Relaxed structures: HfZrNb2S8

One point defect at a time was put into HfZrNb2S8: S vacancy (site 4 of 4); Nb-on-S antisite (site 4 of 4); Zr-on-Nb antisite. The perfect cell has 24 atoms. Its lattice was held, and the atoms relaxed.

A neutral S vacancy (site 4 of 4) in HfZrNb2S8 (C2/m), 24-atom cell, relaxed in r2SCAN+D3(BJ):
23
Lattice="0 -7.0263 0 1.5291 -3.5131 -5.8999 10.5706 1.7566 5.9122" pbc="T T T"
S 2.748 -5.269 -4.528
S 5.267 -7.038 -2.825
S 5.269 -3.502 -2.825
S 1.961 -7.062 -1.629
S 1.962 -3.477 -1.63
Nb 6.405 -5.27 -1.472
Nb 6.439 -1.756 -1.461
S 7.592 -7.019 -0.121
S 7.591 -3.521 -0.118
Zr 0.022 -7.02 0.008
Zr 0.024 -3.519 0.009
S 4.494 -5.27 0.144
S 4.515 -1.757 0.134
Nb 5.674 -3.51 1.484
Nb 5.677 -0.003 1.485
S 10.151 -5.254 1.604
S 10.15 -1.773 1.605
S 6.835 -5.268 2.837
S 6.824 -1.758 2.843
Hf 11.324 -3.513 2.962
Hf 11.249 0 2.963
S 9.407 -3.512 4.542
S 9.346 -0.001 4.554

A neutral S vacancy (site 4 of 4) in HfZrNb2S8 (C2/m), 24-atom cell, relaxed in rVV10:
23
Lattice="0 -7.109 0 1.5463 -3.5545 -5.9629 10.5747 1.7772 5.9456" pbc="T T T"
S 2.782 -5.331 -4.581
Hf 0.783 -5.332 -2.973
S 5.261 -7.122 -2.874
S 5.264 -3.541 -2.873
S 1.99 -7.144 -1.639
S 1.991 -3.52 -1.64
Nb 6.413 -5.333 -1.504
Nb 6.452 -1.776 -1.491
S 7.622 -7.1 -0.137
S 7.623 -3.563 -0.135
Zr 0.016 -3.549 0
Zr 0.014 -0.006 -0.001
S 4.479 -5.331 0.131
S 4.503 -1.777 0.119
Nb 5.682 -3.551 1.485
Nb 5.682 -0.003 1.483
S 10.154 -5.322 1.592
S 10.152 -1.787 1.593
S 6.86 -5.331 2.853
S 6.847 -1.778 2.86
Hf 11.266 0 2.971
S 9.395 -3.554 4.567
S 9.345 -0.001 4.572

A neutral Nb-on-S antisite (site 4 of 4) in HfZrNb2S8 (C2/m), 24-atom cell, relaxed in r2SCAN+D3(BJ):
24
Lattice="0 -7.0263 0 1.5291 -3.5131 -5.8999 10.5706 1.7566 5.9122" pbc="T T T"
S 2.81 -5.274 -4.64
Nb 4.409 -8.777 -3.973
S 5.151 -6.937 -2.738
S 5.149 -3.589 -2.735
S 2.02 -7.067 -1.789
S 2.018 -3.482 -1.786
Nb 6.202 -1.748 -1.401
Nb 6.298 -5.272 -1.146
Zr 0.077 -7.037 -0.132
Zr 0.077 -3.511 -0.13
S 7.447 -7.04 0.015
S 4.169 -5.268 -0.021
S 7.445 -3.496 0.009
S 4.425 -1.754 0.206
Nb 5.451 -6.756 1.503
S 10.197 -5.264 1.456
Nb 5.454 -3.778 1.5
S 10.204 -1.769 1.456
Hf 11.297 -7.03 2.816
Hf 11.368 -3.516 2.828
S 6.444 -1.755 2.897
S 6.683 -5.267 3
S 9.458 -3.515 4.426
S 9.414 -0.005 4.424

A neutral Nb-on-S antisite (site 4 of 4) in HfZrNb2S8 (C2/m), 24-atom cell, relaxed in rVV10:
24
Lattice="0 -7.109 0 1.5463 -3.5545 -5.9629 10.5747 1.7772 5.9456" pbc="T T T"
S 2.82 -5.328 -4.676
Nb 4.407 -8.889 -4.053
S 5.157 -7.028 -2.796
S 5.159 -3.638 -2.793
S 2.022 -7.14 -1.786
S 2.022 -3.519 -1.786
Nb 6.248 -1.776 -1.442
Nb 6.336 -5.337 -1.186
Zr 0.052 -7.113 -0.117
S 4.176 -5.334 -0.051
Zr 0.059 -3.547 -0.114
S 7.503 -7.126 -0.012
S 7.502 -3.543 -0.013
S 4.438 -1.779 0.179
Nb 5.477 -6.851 1.492
S 10.176 -5.322 1.455
Nb 5.478 -3.816 1.492
S 10.179 -1.782 1.457
Hf 11.294 -7.107 2.832
Hf 11.361 -3.552 2.847
S 6.493 -1.78 2.907
S 6.732 -5.333 2.998
S 9.423 -3.548 4.463
S 9.391 -0.001 4.457

A neutral Zr-on-Nb antisite in HfZrNb2S8 (C2/m), 24-atom cell, relaxed in r2SCAN+D3(BJ):
24
Lattice="0 -7.0263 0 1.5291 -3.5131 -5.8999 10.5706 1.7566 5.9122" pbc="T T T"
S 2.724 -8.784 -4.526
S 2.721 -5.269 -4.525
Hf 0.764 -5.27 -2.95
Hf 0.769 -1.757 -2.949
S 5.261 -6.983 -2.848
S 5.261 -3.556 -2.848
S 1.959 -7.025 -1.605
S 1.961 -3.514 -1.606
Nb 6.433 -5.27 -1.469
Zr 6.433 -1.756 -1.468
S 7.605 -6.983 -0.087
S 7.605 -3.556 -0.087
Zr 0 -3.513 -0.001
Zr 12.093 -1.756 0.01
S 4.502 -5.27 0.129
S 4.477 -1.756 0.175
Nb 5.668 -3.513 1.481
Nb 5.668 0 1.481
S 10.141 -5.271 1.619
S 10.138 -1.756 1.62
S 6.859 -5.27 2.789
S 6.834 -1.756 2.835
S 9.374 -3.512 4.534
S 9.376 -0.002 4.533

A neutral Zr-on-Nb antisite in HfZrNb2S8 (C2/m), 24-atom cell, relaxed in rVV10:
24
Lattice="0 -7.109 0 1.5463 -3.5545 -5.9629 10.5747 1.7772 5.9456" pbc="T T T"
S 2.756 -8.888 -4.576
S 2.753 -5.331 -4.576
Hf 0.773 -5.332 -2.982
Hf 0.779 -1.777 -2.98
S 5.259 -7.066 -2.894
S 5.259 -3.597 -2.894
S 1.982 -7.108 -1.619
S 1.984 -3.556 -1.62
Nb 6.448 -5.332 -1.499
Zr 6.448 -1.777 -1.499
S 7.636 -7.066 -0.104
S 7.636 -3.597 -0.104
Zr 0 -3.555 0
Zr 12.114 -1.777 -0.019
S 4.49 -5.332 0.114
S 4.467 -1.777 0.159
Nb 5.674 -3.554 1.482
Nb 5.674 0 1.482
S 10.14 -5.333 1.604
S 10.136 -1.776 1.605
S 6.881 -5.332 2.806
S 6.858 -1.777 2.85
S 9.363 -3.553 4.555
S 9.365 -0.002 4.554
